Relaxed structures: SrTl

Films of SrTl with (110) faces were cut to different thicknesses. Each has the bulk's composition, and bare surfaces. The in-plane lattice was held at the bulk's, and all atoms relaxed.

SrTl (Pm-3m), relaxed in r2SCAN:
{"group": "Pm-3m", "cell": {"a": 4.068}, "sites": [["Sr", "1a", 0, 0, 0], ["Tl", "1b", 0.5, 0.5, 0.5]]}

SrTl (Pm-3m), relaxed in r2SCAN+D3(BJ):
{"group": "Pm-3m", "cell": {"a": 4.036}, "sites": [["Sr", "1a", 0, 0, 0], ["Tl", "1b", 0.5, 0.5, 0.5]]}

The (110) surface of SrTl (Pm-3m), 8.5 Å film, relaxed in r2SCAN:
6
Lattice="4.0678 0 0 0 5.7527 0 0 0 18.6829" pbc="T T F"
Sr 0 2.876 6.448
Tl 2.034 0 6.51
Sr 0 0 9.341
Tl 2.034 2.876 9.341
Tl 2.034 0 12.173
Sr 0 2.876 12.235

The (110) surface of SrTl (Pm-3m), 8.5 Å film, relaxed in PBEsol:
6
Lattice="4.0215 0 0 0 5.6872 0 0 0 18.6829" pbc="T T F"
Sr 0 2.844 6.477
Tl 2.011 0 6.558
Sr 0 0 9.341
Tl 2.011 2.844 9.341
Tl 2.011 0 12.125
Sr 0 2.844 12.206

The (110) surface of SrTl (Pm-3m), 8.5 Å film, relaxed in r2SCAN+D3(BJ):
6
Lattice="4.036 0 0 0 5.7078 0 0 0 18.6829" pbc="T T F"
Sr 0 2.854 6.446
Tl 2.018 0 6.519
Sr 0 0 9.341
Tl 2.018 2.854 9.341
Tl 2.018 0 12.164
Sr 0 2.854 12.237

The (110) surface of SrTl (Pm-3m), 11.4 Å film, relaxed in r2SCAN:
8
Lattice="4.0678 0 0 0 5.7527 0 0 0 21.5244" pbc="T T F"
Sr 0 2.876 6.351
Tl 2.034 0 6.6
Tl 2.034 2.876 9.09
Sr 0 0 9.444
Sr 0 2.876 12.081
Tl 2.034 0 12.434
Tl 2.034 2.876 14.924
Sr 0 0 15.173

The (110) surface of SrTl (Pm-3m), 11.4 Å film, relaxed in PBEsol:
8
Lattice="4.0215 0 0 0 5.6872 0 0 0 21.5244" pbc="T T F"
Sr 0 2.844 6.361
Tl 2.011 0 6.669
Tl 2.011 2.844 9.091
Sr 0 0 9.473
Sr 0 2.844 12.051
Tl 2.011 0 12.433
Tl 2.011 2.844 14.855
Sr 0 0 15.163

The (110) surface of SrTl (Pm-3m), 11.4 Å film, relaxed in r2SCAN+D3(BJ):
8
Lattice="4.036 0 0 0 5.7078 0 0 0 21.5244" pbc="T T F"
Sr 0 2.854 6.345
Tl 2.018 0 6.629
Tl 2.018 2.854 9.087
Sr 0 0 9.46
Sr 0 2.854 12.064
Tl 2.018 0 12.437
Tl 2.018 2.854 14.895
Sr 0 0 15.179

The (110) surface of SrTl (Pm-3m), 14.2 Å film, relaxed in r2SCAN:
10
Lattice="4.0678 0 0 0 5.7527 0 0 0 24.3658" pbc="T T F"
Sr 0 2.876 6.363
Tl 2.034 0 6.519
Tl 2.034 2.876 9.186
Sr 0 0 9.351
Tl 2.034 0 12.183
Sr 0 2.876 12.183
Sr 0 0 15.014
Tl 2.034 2.876 15.18
Tl 2.034 0 17.847
Sr 0 2.876 18.003

The (110) surface of SrTl (Pm-3m), 14.2 Å film, relaxed in PBEsol:
10
Lattice="4.0215 0 0 0 5.6872 0 0 0 24.3658" pbc="T T F"
Sr 0 2.844 6.423
Tl 2.011 0 6.603
Tl 2.011 2.844 9.218
Sr 0 0 9.388
Tl 2.011 0 12.183
Sr 0 2.844 12.183
Sr 0 0 14.978
Tl 2.011 2.844 15.148
Tl 2.011 0 17.763
Sr 0 2.844 17.943

The (110) surface of SrTl (Pm-3m), 14.2 Å film, relaxed in r2SCAN+D3(BJ):
10
Lattice="4.036 0 0 0 5.7078 0 0 0 24.3658" pbc="T T F"
Sr 0 2.854 6.376
Tl 2.018 0 6.552
Tl 2.018 2.854 9.2
Sr 0 0 9.371
Tl 2.018 0 12.183
Sr 0 2.854 12.183
Sr 0 0 14.994
Tl 2.018 2.854 15.165
Tl 2.018 0 17.813
Sr 0 2.854 17.99

The (110) surface of SrTl (Pm-3m), 17.0 Å film, relaxed in r2SCAN:
12
Lattice="4.0678 0 0 0 5.7527 0 0 0 27.2073" pbc="T T F"
Sr 0 2.876 6.313
Tl 2.034 0 6.547
Tl 2.034 2.876 9.059
Sr 0 0 9.384
Sr 0 2.876 12.049
Tl 2.034 0 12.354
Tl 2.034 2.876 14.853
Sr 0 0 15.158
Sr 0 2.876 17.823
Tl 2.034 0 18.148
Tl 2.034 2.876 20.661
Sr 0 0 20.895

The (110) surface of SrTl (Pm-3m), 17.0 Å film, relaxed in PBEsol:
12
Lattice="4.0215 0 0 0 5.6872 0 0 0 27.2073" pbc="T T F"
Sr 0 2.844 6.365
Tl 2.011 0 6.64
Tl 2.011 2.844 9.099
Sr 0 0 9.437
Sr 0 2.844 12.056
Tl 2.011 0 12.365
Tl 2.011 2.844 14.843
Sr 0 0 15.152
Sr 0 2.844 17.77
Tl 2.011 0 18.108
Tl 2.011 2.844 20.567
Sr 0 0 20.842

The (110) surface of SrTl (Pm-3m), 17.0 Å film, relaxed in r2SCAN+D3(BJ):
12
Lattice="4.036 0 0 0 5.7078 0 0 0 27.2073" pbc="T T F"
Sr 0 2.854 6.33
Tl 2.018 0 6.598
Tl 2.018 2.854 9.075
Sr 0 0 9.423
Sr 0 2.854 12.048
Tl 2.018 0 12.375
Tl 2.018 2.854 14.833
Sr 0 0 15.159
Sr 0 2.854 17.785
Tl 2.018 0 18.132
Tl 2.018 2.854 20.609
Sr 0 0 20.878
